Computed properties of In2Al5AsSb3P3 (Cm)

In2Al5AsSb3P3 was derived from In2Al5AsSb6 (Cm; itself made from AlSb by substitution) by replacing 50% of the Sb by P in an ordered pattern.

Method
Structure relaxed by PBEsol in our DFT code. Also run on that structure: the hybrid HSE06@PBE (GPAW). Relaxed separately: the machine-learned potential PET-MAD-S 1.6.

Computing times, on virtual CPUs of a shared Intel Xeon (Granite Rapids) server
Method | k-points | One run
PBEsol (our DFT code) | 6×3×3 | 5 min on 1 CPU
r2SCAN (our DFT code) | 6×3×3 | 3.9 min on 1 CPU
HSE06@PBE (GPAW) | 3×2×1 | not given
PET-MAD-S 1.6 | n/a | under 1 s on 1 CPU
One run is the wall time to compute the 14-atom cell from scratch, at fixed geometry with those k-points, plus any analysis of its bands, orbitals and charges, which differs between methods.

The formation energy's elemental references include orthorhombic P.

Properties
Property | Method and value
Band gap (eV) | PBEsol gives 0.57, HSE06@PBE gives 1.26
Formation energy (eV/atom) | PBEsol gives −0.257, PET-MAD-S 1.6 gives −0.403
Volume per atom (Å³) | PBEsol gives 25.45, PET-MAD-S 1.6 gives 25.71
Bulk modulus (GPa) | PET-MAD-S 1.6 gives 60
Harmonic-mean hole mass (m_e) | PBEsol gives 0.30

In PBEsol the gap is indirect; the valence edge is mainly Sb p.

Stability
At 0 K, PET-MAD-S 1.6 finds no imaginary vibration in a supercell of 56 atoms. Its PBEsol energy of mixing from In2Al5AsSb6 and In2Al5AsP6 in the P1 structure is +30 meV/atom.

Structure
The crystal is monoclinic (Cm). Its primitive cell in extended XYZ format, in Å:
14
Lattice="0 -4.1679 0 9.0609 2.0839 0.0197 -3.7946 0 9.4258" pbc="T T T"
Al -3.575 0 9.356
Al 1.705 0 7.962
Al 3.138 -2.084 1.275
Al 1.237 0 3.958
Al -1.445 -2.084 6.841
As 0.406 -2.084 8.462
In 6.728 0 2.636
In 4.239 -2.084 5.754
Sb 7.689 0 0.057
Sb 5.021 -2.084 3.092
Sb -0.277 -2.084 4.454
P 2.745 0 5.829
P 1.915 0 1.627
P -2.671 0 7.153